Computed properties of Al2AsSb (Amm2)

The starting structure is that of InSb (Cmcm), with half of the Sb replaced by As and In replaced by Al in one ordered arrangement.

How was it computed?
PBEsol: plane-wave DFT (our DFT code), gave the structure
HSE06: hybrid DFT (our DFT code), at the PBEsol geometry
N12-SX: hybrid DFT (VASP), at the PBEsol geometry

Computing times, on virtual CPUs of a shared AMD EPYC server
Method | k-points | One run
PBEsol (our DFT code) | 2×8×8 | 66 s on 1 CPU
TASK (VASP) | 2×8×8 | not given
r2SCAN (VASP) | 2×8×8 | not given
HSE06 (our DFT code) | 2×8×8 | 97 s on 6 CPUs
N12-SX (VASP) | 2×8×8 | not given
One run is the wall time to compute the 12-atom cell from scratch, at fixed geometry with those k-points, plus any analysis of its bands, orbitals and charges, which differs between methods. N12-SX (VASP) takes its exact exchange from every second k-point along each axis.

HSE06 tends to make a metal's bands too wide and its moments too large, so a GGA is often nearer to measurement. N12-SX tends to make a metal's bands too wide and its moments too large, so a GGA is often nearer to measurement. N12-SX is a screened hybrid of the Minnesota family, on a nonseparable gradient form that was fitted to molecules and solids. The density of states is a broadened average over interpolated bands, and can be 20% or more from the value at the Fermi level itself.

Where are the atoms?
The crystal is orthorhombic, Amm2 (No. 38), with a = 15.908 Å, b = 5.394 Å, c = 5.723 Å. Its sites are Al 2b (1/2, 0, 0.003), 2a (0, 0, 0.954), 4c (0.3273, 0, 0.425), 4c (0.1450, 0, 0.631); As 2a (0, 0, 0.422), 4c (0.3332, 0, 0.879); Sb 2b (1/2, 0, 0.497), 4c (0.1816, 0, 0.127).

What is known of its stability?
At 0 K, PBEsol finds almost no stiffness against one strain.

What does the calculation predict?
Property | Method and value
Formation energy (eV/atom) | PBEsol gives −0.028
Volume per atom (Å³) | PBEsol gives 20.46
Density of states within 0.4 eV of E_F (states/eV per atom) | PBEsol gives 0.33, HSE06 gives 0.29, N12-SX gives 0.28
Highest phonon at Γ (cm⁻¹) | PBEsol gives 306

It has no band gap in PBEsol. It has none in HSE06 or N12-SX either. r2SCAN in our DFT code has no result, as its relaxation didn't settle in 14 steps. The machine-learned potential PET-OMat-S has no result, as it relaxes the crystal to another structure.